Relaxed structures: BeZnSe2

A uniaxial stress strained BeZnSe2 along [001]. Positive strain is tensile. The atoms and the rest of the lattice relaxed, so that the only stress is the imposed one.

BeZnSe2 (P-4m2), relaxed in SOGGA (VASP):
{"group": "P-4m2", "cell": {"a": 3.78, "c": 5.421}, "sites": [["Be", "1c", 0.5, 0.5, 0.5], ["Se", "2g", 0, 0.5, 0.2759], ["Zn", "1a", 0, 0, 0]]}

BeZnSe2 (P-4m2), -2% uniaxial strain along [001], relaxed in r2SCAN (VASP):
{"group": "P-4m2", "cell": {"a": 3.841, "c": 5.357}, "sites": [["Be", "1c", 0.5, 0.5, 0.5], ["Se", "2g", 0, 0.5, 0.2753], ["Zn", "1a", 0, 0, 0]]}

BeZnSe2 (P-4m2), -2% uniaxial strain along [001], relaxed in PBEsol (Quantum ESPRESSO):
{"group": "P-4m2", "cell": {"a": 3.816, "c": 5.324}, "sites": [["Be", "1c", 0.5, 0.5, 0.5], ["Se", "2g", 0, 0.5, 0.2762], ["Zn", "1a", 0, 0, 0]]}

BeZnSe2 (P-4m2), -2% uniaxial strain along [001], relaxed in SOGGA (VASP):
{"group": "P-4m2", "cell": {"a": 3.807, "c": 5.313}, "sites": [["Be", "1c", 0.5, 0.5, 0.5], ["Se", "2g", 0, 0.5, 0.2762], ["Zn", "1a", 0, 0, 0]]}

BeZnSe2 (P-4m2), -1% uniaxial strain along [001], relaxed in r2SCAN (VASP):
{"group": "P-4m2", "cell": {"a": 3.827, "c": 5.411}, "sites": [["Be", "1c", 0.5, 0.5, 0.5], ["Se", "2g", 0, 0.5, 0.2751], ["Zn", "1a", 0, 0, 0]]}

BeZnSe2 (P-4m2), -1% uniaxial strain along [001], relaxed in PBEsol (Quantum ESPRESSO):
{"group": "P-4m2", "cell": {"a": 3.802, "c": 5.378}, "sites": [["Be", "1c", 0.5, 0.5, 0.5], ["Se", "2g", 0, 0.5, 0.2761], ["Zn", "1a", 0, 0, 0]]}

BeZnSe2 (P-4m2), -1% uniaxial strain along [001], relaxed in SOGGA (VASP):
{"group": "P-4m2", "cell": {"a": 3.793, "c": 5.367}, "sites": [["Be", "1c", 0.5, 0.5, 0.5], ["Se", "2g", 0, 0.5, 0.276], ["Zn", "1a", 0, 0, 0]]}

BeZnSe2 (P-4m2), +1% uniaxial strain along [001], relaxed in r2SCAN (VASP):
{"group": "P-4m2", "cell": {"a": 3.802, "c": 5.521}, "sites": [["Be", "1c", 0.5, 0.5, 0.5], ["Se", "2g", 0, 0.5, 0.2749], ["Zn", "1a", 0, 0, 0]]}

BeZnSe2 (P-4m2), +1% uniaxial strain along [001], relaxed in PBEsol (Quantum ESPRESSO):
{"group": "P-4m2", "cell": {"a": 3.776, "c": 5.487}, "sites": [["Be", "1c", 0.5, 0.5, 0.5], ["Se", "2g", 0, 0.5, 0.2757], ["Zn", "1a", 0, 0, 0]]}

BeZnSe2 (P-4m2), +1% uniaxial strain along [001], relaxed in SOGGA (VASP):
{"group": "P-4m2", "cell": {"a": 3.767, "c": 5.476}, "sites": [["Be", "1c", 0.5, 0.5, 0.5], ["Se", "2g", 0, 0.5, 0.2757], ["Zn", "1a", 0, 0, 0]]}

BeZnSe2 (P-4m2), +2% uniaxial strain along [001], relaxed in r2SCAN (VASP):
{"group": "P-4m2", "cell": {"a": 3.79, "c": 5.575}, "sites": [["Be", "1c", 0.5, 0.5, 0.5], ["Se", "2g", 0, 0.5, 0.2748], ["Zn", "1a", 0, 0, 0]]}

BeZnSe2 (P-4m2), +2% uniaxial strain along [001], relaxed in PBEsol (Quantum ESPRESSO):
{"group": "P-4m2", "cell": {"a": 3.763, "c": 5.541}, "sites": [["Be", "1c", 0.5, 0.5, 0.5], ["Se", "2g", 0, 0.5, 0.2756], ["Zn", "1a", 0, 0, 0]]}

BeZnSe2 (P-4m2), +2% uniaxial strain along [001], relaxed in SOGGA (VASP):
{"group": "P-4m2", "cell": {"a": 3.754, "c": 5.53}, "sites": [["Be", "1c", 0.5, 0.5, 0.5], ["Se", "2g", 0, 0.5, 0.2756], ["Zn", "1a", 0, 0, 0]]}

BeZnSe2 (P-4m2), +2% uniaxial strain along [001], other dimensions held, relaxed in r2SCAN (VASP):
{"group": "P-4m2", "cell": {"a": 3.815, "c": 5.575}, "sites": [["Be", "1c", 0.5, 0.5, 0.5], ["Se", "2g", 0, 0.5, 0.2746], ["Zn", "1a", 0, 0, 0]]}

BeZnSe2 (P-4m2), +2% uniaxial strain along [001], other dimensions held, relaxed in PBEsol (Quantum ESPRESSO):
{"group": "P-4m2", "cell": {"a": 3.788, "c": 5.541}, "sites": [["Be", "1c", 0.5, 0.5, 0.5], ["Se", "2g", 0, 0.5, 0.2754], ["Zn", "1a", 0, 0, 0]]}

BeZnSe2 (P-4m2), +2% uniaxial strain along [001], other dimensions held, relaxed in SOGGA (VASP):
{"group": "P-4m2", "cell": {"a": 3.78, "c": 5.53}, "sites": [["Be", "1c", 0.5, 0.5, 0.5], ["Se", "2g", 0, 0.5, 0.2754], ["Zn", "1a", 0, 0, 0]]}
